Relaxed structures: Pd6NiBi

In Pd6NiBi, every Pd atom was replaced by Pt or Au. Each began in the structure of Pd6NiBi, and the atoms and the lattice relaxed within its symmetry.

Pd6NiBi (P4/mmm), spin-polarized, relaxed in OFR2 (VASP):
{"group": "P4/mmm", "cell": {"a": 3.977, "c": 7.746}, "sites": [["Bi", "1b", 0, 0, 0.5], ["Ni", "1a", 0, 0, 0], ["Pd", "1c", 0.5, 0.5, 0], ["Pd", "1d", 0.5, 0.5, 0.5], ["Pd", "4i", 0, 0.5, 0.2313]]}

Pd6NiBi (P4/mmm), spin-polarized, relaxed in HSE06 (our DFT code) (doubtful):
{"group": "P4/mmm", "cell": {"a": 4.011, "c": 7.834}, "sites": [["Bi", "1b", 0, 0, 0.5], ["Ni", "1a", 0, 0, 0], ["Pd", "1c", 0.5, 0.5, 0], ["Pd", "1d", 0.5, 0.5, 0.5], ["Pd", "4i", 0, 0.5, 0.2363]]}

Pd6NiBi (P4/mmm), spin-polarized, relaxed in HSE03 (our DFT code) (doubtful):
{"group": "P4/mmm", "cell": {"a": 4.012, "c": 7.846}, "sites": [["Bi", "1b", 0, 0, 0.5], ["Ni", "1a", 0, 0, 0], ["Pd", "1c", 0.5, 0.5, 0], ["Pd", "1d", 0.5, 0.5, 0.5], ["Pd", "4i", 0, 0.5, 0.2357]]}

Pt6NiBi (P4/mmm), spin-polarized, relaxed in r2SCAN (our DFT code) (doubtful):
{"group": "P4/mmm", "cell": {"a": 3.968, "c": 8.129}, "sites": [["Bi", "1b", 0, 0, 0.5], ["Ni", "1a", 0, 0, 0], ["Pt", "1c", 0.5, 0.5, 0], ["Pt", "1d", 0.5, 0.5, 0.5], ["Pt", "4i", 0, 0.5, 0.2274]]}

Pt6NiBi (P4/mmm), spin-polarized, relaxed in OFR2 (VASP):
{"group": "P4/mmm", "cell": {"a": 3.95, "c": 8.09}, "sites": [["Bi", "1b", 0, 0, 0.5], ["Ni", "1a", 0, 0, 0], ["Pt", "1c", 0.5, 0.5, 0], ["Pt", "1d", 0.5, 0.5, 0.5], ["Pt", "4i", 0, 0.5, 0.2277]]}

Pt6NiBi (P4/mmm), spin-polarized, relaxed in HSE06 (our DFT code) (doubtful):
{"group": "P4/mmm", "cell": {"a": 3.974, "c": 8.055}, "sites": [["Bi", "1b", 0, 0, 0.5], ["Ni", "1a", 0, 0, 0], ["Pt", "1c", 0.5, 0.5, 0], ["Pt", "1d", 0.5, 0.5, 0.5], ["Pt", "4i", 0, 0.5, 0.2305]]}

Pt6NiBi (P4/mmm), spin-polarized, relaxed in HSE03 (our DFT code) (doubtful):
{"group": "P4/mmm", "cell": {"a": 3.978, "c": 8.06}, "sites": [["Bi", "1b", 0, 0, 0.5], ["Ni", "1a", 0, 0, 0], ["Pt", "1c", 0.5, 0.5, 0], ["Pt", "1d", 0.5, 0.5, 0.5], ["Pt", "4i", 0, 0.5, 0.2301]]}

Au6NiBi (P4/mmm), unstable to distortion according to a learned potential, relaxed in r2SCAN (our DFT code):
{"group": "P4/mmm", "cell": {"a": 4.223, "c": 8.157}, "sites": [["Au", "1c", 0.5, 0.5, 0], ["Au", "1d", 0.5, 0.5, 0.5], ["Au", "4i", 0, 0.5, 0.2214], ["Bi", "1b", 0, 0, 0.5], ["Ni", "1a", 0, 0, 0]]}

Au6NiBi (P4/mmm), unstable to distortion according to a learned potential, relaxed in OFR2 (VASP):
{"group": "P4/mmm", "cell": {"a": 4.195, "c": 8.086}, "sites": [["Au", "1c", 0.5, 0.5, 0], ["Au", "1d", 0.5, 0.5, 0.5], ["Au", "4i", 0, 0.5, 0.2224], ["Bi", "1b", 0, 0, 0.5], ["Ni", "1a", 0, 0, 0]]}

Au6NiBi (P4/mmm), unstable to distortion according to a learned potential, relaxed in HSE06 (our DFT code):
{"group": "P4/mmm", "cell": {"a": 4.213, "c": 8.185}, "sites": [["Au", "1c", 0.5, 0.5, 0], ["Au", "1d", 0.5, 0.5, 0.5], ["Au", "4i", 0, 0.5, 0.2229], ["Bi", "1b", 0, 0, 0.5], ["Ni", "1a", 0, 0, 0]]}

Au6NiBi (P4/mmm), unstable to distortion according to a learned potential, relaxed in HSE03 (our DFT code):
{"group": "P4/mmm", "cell": {"a": 4.216, "c": 8.195}, "sites": [["Au", "1c", 0.5, 0.5, 0], ["Au", "1d", 0.5, 0.5, 0.5], ["Au", "4i", 0, 0.5, 0.2228], ["Bi", "1b", 0, 0, 0.5], ["Ni", "1a", 0, 0, 0]]}

Au6NiBi (P4/mmm), held on the lattice of Pd6NiBi, relaxed in PBEsol (our DFT code):
{"group": "P4/mmm", "cell": {"a": 3.973, "c": 7.709}, "sites": [["Au", "1c", 0.5, 0.5, 0], ["Au", "1d", 0.5, 0.5, 0.5], ["Au", "4i", 0, 0.5, 0.2287], ["Bi", "1b", 0, 0, 0.5], ["Ni", "1a", 0, 0, 0]]}

Au6NiBi (P4/mmm), held on the lattice of Pd6NiBi, relaxed in r2SCAN (our DFT code):
{"group": "P4/mmm", "cell": {"a": 4.004, "c": 7.812}, "sites": [["Au", "1c", 0.5, 0.5, 0], ["Au", "1d", 0.5, 0.5, 0.5], ["Au", "4i", 0, 0.5, 0.2278], ["Bi", "1b", 0, 0, 0.5], ["Ni", "1a", 0, 0, 0]]}

Au6NiBi (P4/mmm), held on the lattice of Pd6NiBi, relaxed in OFR2 (VASP):
{"group": "P4/mmm", "cell": {"a": 3.978, "c": 7.744}, "sites": [["Au", "1c", 0.5, 0.5, 0], ["Au", "1d", 0.5, 0.5, 0.5], ["Au", "4i", 0, 0.5, 0.2283], ["Bi", "1b", 0, 0, 0.5], ["Ni", "1a", 0, 0, 0]]}

Au6NiBi (P4/mmm), held on the lattice of Pd6NiBi, relaxed in HSE06 (our DFT code):
{"group": "P4/mmm", "cell": {"a": 4.011, "c": 7.836}, "sites": [["Au", "1c", 0.5, 0.5, 0], ["Au", "1d", 0.5, 0.5, 0.5], ["Au", "4i", 0, 0.5, 0.2284], ["Bi", "1b", 0, 0, 0.5], ["Ni", "1a", 0, 0, 0]]}

Au6NiBi (P4/mmm), held on the lattice of Pd6NiBi, relaxed in HSE03 (our DFT code):
{"group": "P4/mmm", "cell": {"a": 4.012, "c": 7.846}, "sites": [["Au", "1c", 0.5, 0.5, 0], ["Au", "1d", 0.5, 0.5, 0.5], ["Au", "4i", 0, 0.5, 0.2283], ["Bi", "1b", 0, 0, 0.5], ["Ni", "1a", 0, 0, 0]]}
